Relaxed structures: Ge13Si

In Ge13Si, one Ge atom in 52 (site 5 of 5) was replaced by Al, P or Sn. All runs used one cell of 56 atoms, in which the atoms and the lattice relaxed.

Ge13Si (R3), relaxed in PBEsol:
{"group": "R3", "cell": {"a": 10.576, "c": 9.794}, "sites": [["Ge", "3a", 0, 0, 0.2457], ["Ge", "9b", 0.0463, 0.234, 0.9186], ["Ge", "9b", 0.0481, 0.2383, 0.6678], ["Ge", "9b", 0.1432, 0.7149, 0.9988], ["Ge", "9b", 0.1434, 0.7147, 0.2494], ["Si", "3a", 0, 0, 0.0002]]}

Ge13Si (R3), relaxed in r2SCAN+D3(BJ)-ATM:
{"group": "R3", "cell": {"a": 10.543, "c": 9.762}, "sites": [["Ge", "3a", 0, 0, 0.2459], ["Ge", "9b", 0.0464, 0.2342, 0.9185], ["Ge", "9b", 0.0481, 0.2383, 0.6677], ["Ge", "9b", 0.1432, 0.7148, 0.9989], ["Ge", "9b", 0.1434, 0.7147, 0.2494], ["Si", "3a", 0, 0, 0.0002]]}

Ge13Si (R3), relaxed in HSE06:
{"group": "R3", "cell": {"a": 10.601, "c": 9.813}, "sites": [["Ge", "3a", 0, 0, 0.2459], ["Ge", "9b", 0.0463, 0.2341, 0.9186], ["Ge", "9b", 0.0481, 0.2383, 0.6677], ["Ge", "9b", 0.1432, 0.7148, 0.9988], ["Ge", "9b", 0.1434, 0.7147, 0.2495], ["Si", "3a", 0, 0, 0.0001]]}

Al substituting for Ge (site 5 of 5) in Ge13Si (R3), 1 in 52, relaxed in r2SCAN:
56
Lattice="-5.293 9.1704 -0.001 5.294 9.171 -0.0006 5.2928 -3.0554 -13.066" pbc="T T T"
Ge 3.785 4.811 -13.064
Ge 6.8 7.428 -13.043
Ge 3.026 8.718 -13.044
Ge 2.213 6.531 -12.255
Ge 9.096 7.839 -12.264
Ge 4.545 13.138 -12.269
Ge 6.809 1.311 -12.24
Ge 3.031 2.622 -12.24
Ge 6.06 5.227 -12.227
Ge 5.297 9.193 -12.205
Ge 3.755 -1.3 -9.803
Ge 3.049 2.633 -9.781
Ge 6.046 5.246 -9.78
Ge 2.272 6.548 -9.806
Si 5.298 9.2 -9.806
Ge 1.515 10.457 -9.783
Ge 4.539 13.103 -9.806
Ge 2.227 0.457 -9.013
Ge 5.325 3.057 -8.955
Ge 1.508 4.376 -8.992
Al 4.546 7.029 -9.003
Ge 0.737 8.267 -8.993
Ge 3.807 10.903 -9.013
Ge 3.026 14.842 -8.992
Ge 2.266 0.438 -6.549
Si 5.293 3.059 -6.54
Ge 1.523 4.371 -6.53
Ge 4.541 6.981 -6.545
Ge 0.756 8.297 -6.531
Ge 3.775 10.907 -6.548
Ge 3.022 14.849 -6.53
Ge 0.751 2.184 -5.718
Ge 3.815 4.787 -5.725
Ge 0 6.112 -5.683
Ge 6.794 7.428 -5.704
Ge 3.035 8.717 -5.704
Ge -0.748 10.078 -5.742
Ge 2.237 12.653 -5.741
Ge 0.751 2.185 -3.26
Ge 3.778 4.786 -3.273
Si 0.001 6.113 -3.271
Ge 3.013 8.735 -3.254
Ge -0.752 10.042 -3.278
Ge 2.269 12.669 -3.28
Ge 1.529 16.607 -3.256
Ge -0.749 3.966 -2.468
Ge 2.239 6.533 -2.476
Ge -1.477 7.837 -2.456
Ge 0.755 14.419 -2.456
Ge 5.286 9.17 -2.418
Ge 1.51 10.491 -2.433
Ge -2.268 11.779 -2.433
Ge -0.753 3.928 -0.008
Ge 2.27 6.548 -0.02
Si 5.285 9.172 -0.012
Ge 0.758 14.42 -0.004

Al substituting for Ge (site 5 of 5) in Ge13Si (R3), 1 in 52, relaxed in PBEsol:
56
Lattice="-5.2919 9.1688 -0.0014 5.2929 9.1694 -0.0008 5.2915 -3.0545 -13.062" pbc="T T T"
Ge 3.784 4.811 -13.059
Ge 6.797 7.427 -13.037
Ge 3.025 8.716 -13.037
Ge 2.21 6.529 -12.252
Ge 9.095 7.837 -12.261
Ge 4.543 13.137 -12.267
Ge 6.807 1.312 -12.235
Ge 3.031 2.623 -12.235
Ge 6.059 5.226 -12.222
Ge 5.295 9.193 -12.201
Ge 3.752 -1.298 -9.8
Ge 3.051 2.634 -9.777
Ge 6.044 5.247 -9.774
Ge 2.273 6.546 -9.803
Si 5.296 9.201 -9.803
Ge 1.514 10.453 -9.779
Ge 4.538 13.101 -9.803
Ge 2.225 0.459 -9.012
Ge 5.326 3.056 -8.951
Ge 1.508 4.374 -8.989
Al 4.545 7.032 -9.003
Ge 0.736 8.263 -8.991
Ge 3.806 10.902 -9.012
Ge 3.026 14.84 -8.989
Ge 2.265 0.437 -6.549
Si 5.291 3.058 -6.539
Ge 1.524 4.37 -6.527
Ge 4.54 6.979 -6.545
Ge 0.756 8.296 -6.53
Ge 3.773 10.904 -6.548
Ge 3.021 14.846 -6.528
Ge 0.75 2.183 -5.717
Ge 3.815 4.785 -5.725
Ge 0 6.111 -5.68
Ge 6.793 7.427 -5.702
Ge 3.035 8.715 -5.703
Ge -0.748 10.077 -5.742
Ge 2.235 12.65 -5.741
Ge 0.75 2.184 -3.259
Ge 3.777 4.784 -3.273
Si 0.001 6.112 -3.271
Ge 3.01 8.734 -3.253
Ge -0.752 10.04 -3.279
Ge 2.268 12.667 -3.281
Ge 1.531 16.605 -3.255
Ge -0.749 3.966 -2.468
Ge 2.238 6.531 -2.478
Ge -1.475 7.835 -2.456
Ge 0.755 14.417 -2.457
Ge 5.283 9.168 -2.417
Ge 1.509 10.49 -2.431
Ge -2.268 11.776 -2.431
Ge -0.752 3.928 -0.009
Ge 2.27 6.546 -0.022
Si 5.283 9.17 -0.013
Ge 0.758 14.419 -0.005

Al substituting for Ge (site 5 of 5) in Ge13Si (R3), 1 in 52, relaxed in HSE06:
56
Lattice="-5.3058 9.1845 -0.0006 5.3042 9.1836 -0.0003 5.305 -3.0612 -13.0983" pbc="T T T"
Ge 6.814 7.438 -13.077
Ge 3.032 8.73 -13.077
Ge 6.823 1.311 -12.269
Ge 3.037 2.624 -12.269
Ge 6.072 5.232 -12.258
Ge 2.216 6.538 -12.286
Ge 9.115 7.847 -12.294
Ge 4.552 13.155 -12.299
Ge 5.306 9.204 -12.235
Ge 3.765 -1.302 -9.829
Ge 3.055 2.637 -9.807
Ge 6.061 5.254 -9.807
Ge 2.277 6.559 -9.834
Si 5.309 9.213 -9.833
Ge 1.518 10.473 -9.808
Ge 4.549 13.122 -9.832
Ge 2.23 0.454 -9.033
Ge 5.335 3.06 -8.973
Ge 1.51 4.38 -9.01
Al 4.555 7.039 -9.023
Ge 0.737 8.278 -9.012
Ge 3.814 10.915 -9.032
Ge 3.031 14.86 -9.011
Ge 2.271 0.439 -6.566
Si 5.305 3.063 -6.556
Ge 4.551 6.992 -6.56
Ge 3.782 10.923 -6.564
Ge 1.527 4.378 -6.545
Ge 0.757 8.31 -6.546
Ge 3.026 14.87 -6.545
Ge -0.751 10.093 -5.755
Ge 2.239 12.671 -5.754
Ge 0.752 2.186 -5.731
Ge 3.823 4.793 -5.739
Ge -0.001 6.121 -5.695
Ge 6.808 7.438 -5.715
Ge 3.04 8.729 -5.715
Ge 0.752 2.188 -3.267
Ge 3.785 4.793 -3.282
Si 0 6.122 -3.279
Ge 3.018 8.747 -3.261
Ge -0.755 10.056 -3.287
Ge 2.272 12.688 -3.288
Ge 1.531 16.631 -3.262
Ge -0.751 3.972 -2.474
Ge 2.242 6.541 -2.483
Ge -1.481 7.848 -2.463
Ge 0.754 14.439 -2.461
Ge 5.295 9.182 -2.423
Ge 1.511 10.506 -2.439
Ge -2.275 11.796 -2.439
Ge -0.754 3.934 -0.01
Ge 2.275 6.557 -0.022
Ge -1.512 7.878 0.001
Si 5.295 9.185 -0.013
Ge 0.758 14.442 -0.004

P substituting for Ge (site 5 of 5) in Ge13Si (R3), 1 in 52, relaxed in r2SCAN:
56
Lattice="-5.2987 9.1651 0.0004 5.2987 9.1652 0.0056 5.2923 -3.0593 -13.0726" pbc="T T T"
Ge 7.561 3.501 -13.065
Si 0.002 6.103 -13.061
Ge 6.038 11.334 -13.038
Ge 6.805 1.315 -12.251
Ge 6.025 5.249 -12.256
Ge 2.25 6.541 -12.283
Ge 9.109 7.824 -12.271
Ge 4.544 13.124 -12.266
Ge 3.02 2.605 -12.25
Ge 5.286 9.131 -12.205
Ge 3.801 -1.33 -9.821
Ge 2.995 2.592 -9.797
Ge 6.03 5.257 -9.787
Ge 2.287 6.565 -9.811
Si 5.283 9.107 -9.784
Ge 1.515 10.506 -9.797
Ge 4.544 13.084 -9.812
Ge 2.231 0.383 -8.995
Ge 1.519 4.369 -8.969
P 4.547 7.022 -9.006
Ge 0.765 8.318 -8.969
Ge 3.81 10.863 -8.992
Ge 3.025 14.836 -8.964
Ge 5.259 3.06 -8.934
Ge 4.548 6.987 -6.57
Ge 2.271 0.443 -6.541
Ge 1.509 4.364 -6.519
Ge 0.748 8.295 -6.518
Ge 3.781 10.915 -6.539
Si -0.001 12.218 -6.53
Ge 3.032 14.829 -6.513
Ge 3.805 4.771 -5.754
Ge 0.748 2.176 -5.709
Ge 0 6.111 -5.672
Ge 6.822 7.423 -5.721
Ge 3.025 8.733 -5.727
Ge -0.752 10.074 -5.733
Ge 2.231 12.646 -5.73
Ge 0.753 2.185 -3.255
Ge 3.781 4.817 -3.282
Si -0.001 6.111 -3.265
Ge 3.042 8.716 -3.259
Ge -0.753 10.036 -3.277
Ge 2.27 12.661 -3.272
Ge 1.503 16.576 -3.253
Ge -0.751 3.963 -2.47
Ge 2.229 6.543 -2.459
Ge -1.496 7.829 -2.481
Ge 1.519 10.473 -2.457
Ge -2.265 11.788 -2.46
Ge 5.305 9.165 -2.398
Ge 0.746 14.39 -2.43
Ge -0.753 3.926 -0.01
Ge -1.526 7.845 -0.02
Ge 1.528 10.475 0.001
Ge -2.271 11.791 -0.001

P substituting for Ge (site 5 of 5) in Ge13Si (R3), 1 in 52, relaxed in PBEsol:
56
Lattice="-5.3013 9.1749 0.0013 5.2992 9.1737 0.0028 5.2987 -3.0616 -13.0488" pbc="T T T"
Ge 7.565 3.507 -13.04
Si 0.009 6.111 -13.031
Ge 6.042 11.344 -13.011
Ge 2.258 6.55 -12.264
Ge 9.118 7.831 -12.256
Ge 4.548 13.14 -12.25
Ge 6.811 1.318 -12.232
Ge 3.025 2.607 -12.231
Ge 6.027 5.257 -12.239
Ge 5.291 9.138 -12.185
Ge 3.811 -1.334 -9.804
Ge 2.993 2.591 -9.779
Ge 6.027 5.265 -9.769
Ge 2.296 6.576 -9.791
Si 5.285 9.109 -9.766
Ge 1.518 10.524 -9.779
Ge 4.547 13.097 -9.798
Ge 2.235 0.377 -8.979
Ge 1.523 4.377 -8.952
P 4.55 7.028 -8.992
Ge 3.818 10.873 -8.978
Ge 5.257 3.064 -8.917
Ge 0.773 8.332 -8.95
Ge 3.026 14.85 -8.949
Ge 4.55 6.994 -6.565
Ge 2.274 0.445 -6.526
Ge 1.51 4.369 -6.502
Ge 0.748 8.305 -6.499
Ge 3.782 10.928 -6.526
Si -0.001 12.231 -6.514
Ge 3.033 14.843 -6.499
Ge 0.75 2.179 -5.697
Ge 3.809 4.778 -5.748
Ge 0.002 6.117 -5.66
Ge 6.824 7.43 -5.716
Ge 3.029 8.743 -5.719
Ge -0.751 10.088 -5.722
Ge 2.23 12.659 -5.723
Ge 3.781 4.826 -3.277
Si -0.002 6.117 -3.256
Ge 3.047 8.722 -3.251
Ge -0.754 10.046 -3.268
Ge 2.27 12.673 -3.267
Ge 0.754 2.188 -3.244
Ge 1.498 16.59 -3.246
Ge -0.75 3.97 -2.469
Ge 2.227 6.55 -2.456
Ge -1.498 7.836 -2.485
Ge 1.522 10.482 -2.46
Ge -2.265 11.803 -2.461
Ge 5.31 9.175 -2.393
Ge 0.744 14.402 -2.426
Ge -0.753 3.93 -0.012
Ge -1.53 7.851 -0.025
Ge 1.53 10.485 -0.002
Ge -2.273 11.806 -0.003

P substituting for Ge (site 5 of 5) in Ge13Si (R3), 1 in 52, relaxed in HSE06:
56
Lattice="-5.3088 9.1779 -0.0007 5.3122 9.1799 0.0047 5.3033 -3.0615 -13.0757" pbc="T T T"
Ge 7.577 3.511 -13.068
Si 0.005 6.114 -13.064
Ge 6.053 11.352 -13.041
Ge 6.82 1.321 -12.255
Ge 3.026 2.61 -12.255
Ge 6.037 5.261 -12.26
Ge 2.256 6.552 -12.288
Ge 9.132 7.838 -12.278
Ge 4.556 13.147 -12.273
Ge 5.299 9.146 -12.208
Ge 3.811 -1.33 -9.823
Ge 3.001 2.596 -9.798
Ge 6.043 5.271 -9.786
Ge 2.297 6.578 -9.811
Si 5.296 9.117 -9.784
Ge 1.52 10.527 -9.799
Ge 4.557 13.103 -9.817
Ge 2.234 0.382 -8.999
Ge 1.522 4.377 -8.973
P 4.558 7.033 -9.01
Ge 0.769 8.334 -8.973
Ge 3.821 10.879 -8.997
Ge 3.035 14.86 -8.969
Ge 5.268 3.068 -8.936
Ge 4.561 6.999 -6.576
Ge 2.277 0.446 -6.541
Ge 1.513 4.372 -6.519
Ge 0.75 8.31 -6.518
Ge 3.792 10.934 -6.54
Si 0.001 12.237 -6.532
Ge 3.042 14.851 -6.515
Ge 3.814 4.78 -5.759
Ge 0.75 2.181 -5.711
Ge 0.001 6.121 -5.674
Ge 6.838 7.436 -5.726
Ge 3.033 8.748 -5.732
Ge -0.752 10.092 -5.735
Ge 2.236 12.666 -5.734
Ge 0.755 2.189 -3.252
Ge 3.79 4.826 -3.283
Si 0 6.12 -3.265
Ge 3.051 8.728 -3.26
Ge -0.753 10.052 -3.276
Ge 2.277 12.681 -3.274
Ge 1.509 16.601 -3.254
Ge -0.752 3.971 -2.474
Ge 2.233 6.553 -2.463
Ge -1.498 7.84 -2.486
Ge 1.525 10.489 -2.462
Ge -2.269 11.807 -2.464
Ge 5.319 9.18 -2.4
Ge 0.749 14.411 -2.434
Ge -0.753 3.932 -0.011
Ge -1.528 7.856 -0.021
Ge 1.535 10.491 0
Ge -2.273 11.809 -0.001

Sn substituting for Ge (site 5 of 5) in Ge13Si (R3), 1 in 52, relaxed in r2SCAN:
56
Lattice="-5.3044 9.1898 -0.0009 5.3057 9.1906 -0.0007 5.3046 -3.0618 -13.0979" pbc="T T T"
Ge 6.822 7.451 -13.079
Ge 3.028 8.743 -13.079
Ge 6.82 1.317 -12.277
Ge 3.039 2.625 -12.278
Ge 6.079 5.237 -12.295
Ge 2.216 6.545 -12.321
Ge 9.12 7.859 -12.301
Ge 5.31 9.221 -12.264
Ge 4.556 13.167 -12.306
Ge 6.147 5.164 -9.852
Ge 2.152 6.534 -9.874
Si 5.339 9.318 -9.868
Ge 3.757 -1.296 -9.838
Ge 3.062 2.639 -9.818
Ge 1.519 10.473 -9.818
Ge 4.551 13.13 -9.838
Ge 2.252 0.469 -9.027
Ge 5.333 3.034 -8.966
Ge 1.504 4.352 -9.001
Sn 4.553 7.036 -9.022
Ge 0.715 8.304 -9.003
Ge 3.797 10.946 -9.026
Ge 3.067 14.882 -9.002
Ge 2.271 0.448 -6.561
Ge 3.788 10.937 -6.56
Si 0.007 12.25 -6.552
Ge 1.52 4.381 -6.539
Ge 0.749 8.312 -6.541
Ge 3.031 14.874 -6.54
Ge 4.551 6.997 -6.426
Ge 0.753 2.191 -5.723
Ge 3.814 4.767 -5.722
Ge -0.003 6.125 -5.689
Ge 6.842 7.453 -5.7
Ge 3.019 8.761 -5.7
Ge -0.75 10.1 -5.749
Ge 2.243 12.678 -5.747
Ge 0.751 2.191 -3.264
Ge 3.787 4.791 -3.271
Si 0.001 6.125 -3.276
Ge 3.014 8.757 -3.252
Ge -0.753 10.064 -3.283
Ge 2.275 12.697 -3.284
Ge 1.538 16.644 -3.254
Ge -0.75 3.975 -2.475
Ge 2.244 6.544 -2.488
Ge -1.476 7.855 -2.461
Ge 0.76 14.451 -2.466
Ge 5.294 9.191 -2.429
Ge 1.51 10.517 -2.437
Ge -2.274 11.801 -2.437
Ge -0.754 3.938 -0.013
Ge 2.282 6.557 -0.032
Ge -1.511 7.875 -0.002
Si 5.29 9.191 -0.023
Ge 0.762 14.46 -0.014

Sn substituting for Ge (site 5 of 5) in Ge13Si (R3), 1 in 52, relaxed in PBEsol:
56
Lattice="-5.3029 9.1874 -0.001 5.3043 9.1882 -0.0008 5.303 -3.0609 -13.0951" pbc="T T T"
Ge 6.82 7.45 -13.073
Ge 3.027 8.74 -13.073
Ge 6.819 1.318 -12.274
Ge 3.038 2.623 -12.275
Ge 6.078 5.236 -12.291
Ge 2.214 6.542 -12.32
Ge 9.12 7.856 -12.3
Ge 5.308 9.219 -12.26
Ge 4.554 13.166 -12.304
Ge 2.15 6.531 -9.874
Si 5.336 9.317 -9.866
Ge 3.754 -1.294 -9.838
Ge 3.064 2.639 -9.815
Ge 6.147 5.163 -9.848
Ge 1.518 10.468 -9.816
Ge 4.55 13.127 -9.837
Ge 2.249 0.47 -9.025
Ge 5.333 3.033 -8.962
Ge 1.505 4.347 -8.997
Sn 4.551 7.036 -9.022
Ge 0.713 8.301 -9
Ge 3.794 10.944 -9.024
Ge 3.069 14.881 -8.998
Ge 2.27 0.449 -6.561
Ge 3.788 10.934 -6.56
Si 0.008 12.247 -6.551
Ge 1.52 4.38 -6.536
Ge 0.748 8.31 -6.539
Ge 3.03 14.869 -6.537
Ge 4.55 6.995 -6.425
Ge 0.753 2.19 -5.721
Ge 3.814 4.763 -5.722
Ge -0.003 6.124 -5.686
Ge 6.842 7.452 -5.699
Ge 3.017 8.759 -5.699
Ge -0.75 10.099 -5.75
Ge 2.241 12.673 -5.747
Ge 0.751 2.19 -3.261
Ge 3.786 4.788 -3.272
Si 0.001 6.123 -3.275
Ge 3.012 8.756 -3.251
Ge -0.753 10.061 -3.284
Ge 2.275 12.694 -3.285
Ge 1.54 16.642 -3.252
Ge -0.75 3.975 -2.476
Ge 2.243 6.541 -2.49
Ge -1.473 7.853 -2.46
Ge 0.76 14.449 -2.467
Ge 5.292 9.189 -2.429
Ge 1.508 10.516 -2.434
Ge -2.273 11.796 -2.434
Ge -0.753 3.937 -0.015
Ge 2.282 6.556 -0.035
Ge -1.51 7.873 -0.002
Si 5.289 9.188 -0.025
Ge 0.761 14.457 -0.015

Sn substituting for Ge (site 5 of 5) in Ge13Si (R3), 1 in 52, relaxed in r2SCAN+D3(BJ)-ATM:
56
Lattice="-5.2858 9.1577 -0.001 5.2871 9.1585 -0.0007 5.2859 -3.0511 -13.0521" pbc="T T T"
Ge 6.798 7.425 -13.032
Ge 3.017 8.712 -13.032
Ge 6.058 5.219 -12.252
Ge 2.208 6.521 -12.279
Ge 9.088 7.832 -12.259
Ge 4.539 13.121 -12.263
Ge 6.797 1.312 -12.234
Ge 3.028 2.616 -12.235
Ge 5.291 9.189 -12.222
Ge 3.743 -1.291 -9.804
Ge 3.053 2.63 -9.783
Ge 6.126 5.146 -9.817
Ge 2.143 6.51 -9.84
Si 5.32 9.286 -9.834
Ge 1.513 10.435 -9.784
Ge 4.535 13.084 -9.804
Ge 2.244 0.468 -8.995
Ge 1.499 4.335 -8.969
Sn 4.536 7.012 -8.991
Ge 0.711 8.275 -8.972
Ge 3.782 10.908 -8.994
Ge 3.057 14.831 -8.97
Ge 5.315 3.023 -8.934
Ge 2.263 0.447 -6.538
Ge 1.515 4.365 -6.516
Ge 0.746 8.283 -6.519
Ge 3.775 10.899 -6.537
Si 0.007 12.207 -6.529
Ge 3.021 14.822 -6.517
Ge 4.535 6.973 -6.403
Ge 0.751 2.183 -5.703
Ge 3.801 4.75 -5.702
Ge -0.003 6.104 -5.669
Ge 6.818 7.427 -5.68
Ge 3.008 8.731 -5.68
Ge -0.747 10.065 -5.729
Ge 2.235 12.633 -5.727
Ge 0.748 2.183 -3.252
Ge 3.774 4.774 -3.26
Si 0.001 6.103 -3.264
Ge -0.751 10.029 -3.272
Ge 2.267 12.653 -3.273
Ge 3.003 8.727 -3.241
Ge 1.533 16.587 -3.242
Ge -0.747 3.961 -2.467
Ge 2.237 6.521 -2.48
Ge -1.47 7.828 -2.452
Ge 0.757 14.401 -2.458
Ge 5.275 9.159 -2.421
Ge 1.504 10.481 -2.428
Ge -2.266 11.759 -2.428
Ge -0.751 3.924 -0.014
Ge 2.275 6.534 -0.033
Ge -1.505 7.848 -0.001
Si 5.272 9.158 -0.024
Ge 0.759 14.41 -0.015

Sn substituting for Ge (site 5 of 5) in Ge13Si (R3), 1 in 52, relaxed in HSE06:
56
Lattice="-5.3145 9.2074 -0.0009 5.3159 9.2082 -0.0007 5.3147 -3.0677 -13.1195" pbc="T T T"
Ge 6.835 7.465 -13.099
Ge 3.034 8.76 -13.099
Ge 6.834 1.32 -12.297
Ge 3.045 2.63 -12.298
Ge 6.09 5.248 -12.315
Ge 2.22 6.557 -12.342
Ge 9.138 7.873 -12.323
Ge 5.32 9.238 -12.284
Ge 4.564 13.193 -12.327
Ge 3.764 -1.299 -9.854
Ge 6.156 5.177 -9.866
Ge 2.159 6.548 -9.89
Si 5.348 9.332 -9.883
Ge 4.56 13.155 -9.854
Ge 3.068 2.643 -9.833
Ge 1.522 10.493 -9.833
Ge 2.255 0.468 -9.042
Ge 5.343 3.041 -8.98
Ge 1.508 4.36 -9.016
Sn 4.561 7.051 -9.039
Ge 0.717 8.32 -9.018
Ge 3.805 10.966 -9.041
Ge 3.073 14.911 -9.017
Ge 2.275 0.449 -6.572
Ge 0.751 8.328 -6.551
Ge 3.795 10.958 -6.571
Si 0.007 12.274 -6.563
Ge 1.523 4.389 -6.548
Ge 3.037 14.902 -6.549
Ge 4.56 7.011 -6.441
Ge -0.751 10.12 -5.76
Ge 2.246 12.702 -5.758
Ge 0.754 2.195 -5.733
Ge 3.822 4.776 -5.733
Ge -0.003 6.137 -5.698
Ge 6.855 7.468 -5.71
Ge 3.025 8.777 -5.71
Ge 0.753 2.195 -3.268
Ge 3.794 4.8 -3.277
Si 0.001 6.137 -3.281
Ge 3.02 8.774 -3.257
Ge -0.754 10.083 -3.288
Ge 2.28 12.722 -3.29
Ge 1.541 16.676 -3.258
Ge -0.751 3.983 -2.48
Ge 2.248 6.557 -2.493
Ge -1.478 7.87 -2.466
Ge 0.761 14.479 -2.47
Ge 5.305 9.209 -2.433
Ge 1.513 10.538 -2.441
Ge -2.278 11.823 -2.441
Ge -0.755 3.945 -0.013
Ge 2.286 6.57 -0.032
Ge -1.514 7.89 -0.002
Si 5.301 9.208 -0.023
Ge 0.763 14.488 -0.013
